Relaxed structures: CeCu2SiGe

Films of CeCu2SiGe with (100) faces were cut to different thicknesses. Each has the bulk's composition, and bare surfaces. The in-plane lattice was held at the bulk's, and all atoms relaxed.

CeCu2SiGe (I4mm), spin-polarized, relaxed in PBE (VASP):
{"group": "I4mm", "cell": {"a": 4.124, "c": 10.023}, "sites": [["Ce", "2a", 0, 0, 0.9984], ["Cu", "4b", 0, 0.5, 0.2543], ["Ge", "2a", 0, 0, 0.6178], ["Si", "2a", 0, 0, 0.3752]]}

The (100) surface of CeCu2SiGe (I4mm), 4.1 Å film, spin-polarized, relaxed in PBE (VASP) (doubtful):
10
Lattice="10.0234 0 0 0 4.1239 0 0 0 15.0619" pbc="T T F"
Ge 1.185 2.062 6.235
Cu 2.495 0 6.471
Si 8.696 2.062 6.57
Ce 5.121 2.062 6.731
Cu 7.562 0 6.759
Ce 0.109 0 8.33
Cu 2.55 2.062 8.303
Si 3.684 0 8.492
Cu 7.507 2.062 8.591
Ge 6.196 0 8.827
